Crystal record: Zr2CoRh (P4/mmm)

Zr2CoRh was derived from Zr2MnRh (P4/mmm) by replacing Mn by Fe, then replacing Fe by Co.

Method
r2SCAN: meta-GGA DFT (our DFT code), gave the structure
HSE06: hybrid DFT (our DFT code), relaxed for itself
PBEsol: plane-wave DFT (our DFT code), relaxed for itself

Computing times, on virtual CPUs of a shared Intel Xeon server
Method | k-points | One run
r2SCAN (our DFT code) | 12×12×6 | 2.3 min on 1 CPU
PBEsol (our DFT code) | 12×12×6 | 2.4 min on 1 CPU
LAK (VASP) | 12×12×6 | not given
HSE06 (our DFT code) | 10×10×5 | 74 s on 6 CPUs
One run is the wall time to compute the 4-atom cell from scratch, at fixed geometry with those k-points, plus any analysis of its bands, orbitals and charges, which differs between methods.

r2SCAN tends to overstate a metal's moments. HSE06 tends to make a metal's bands too wide and its moments too large, so a GGA is often nearer to measurement. The density of states is a broadened average over interpolated bands, and can be 20% or more from the value at the Fermi level itself. The spins were started parallel, and another order may lie lower.

Properties
Property | Method and value
Formation energy (eV/atom) | r2SCAN gives −0.587, HSE06 gives −0.746, PBEsol gives −0.523
Spin moment per atom (μB) | r2SCAN gives 0.38, HSE06 gives 0.40, PBEsol gives 0.07
Volume per atom (Å³) | r2SCAN gives 17.11, HSE06 gives 17.18, PBEsol gives 16.34
Bulk modulus (GPa) | HSE06 gives 150, PBEsol gives 172
Density of states at E_F (states/eV per atom) | r2SCAN gives 0.68, HSE06 gives 0.54, PBEsol gives 1.05

It has no band gap in r2SCAN. It has none in HSE06 either. RPA@PBEsol in the program VASP has no result, as its orbitals don't keep the cell's spin state.

Stability
At 0 K, r2SCAN finds no imaginary vibration at the zone centre.

Structure
The crystal is tetragonal (P4/mmm). Its primitive cell in JSON:
{"lattice_angstrom": [[3.2581, 0.0, 0.0], [0.0, 3.2581, 0.0], [0.0, 0.0, 6.449]], "species": ["Co", "Zr", "Zr", "Rh"], "fractional": [[0.5, 0.5, 0.0], [0.0, 0.0, 0.2442], [0.0, 0.0, 0.7558], [0.5, 0.5, 0.5]]}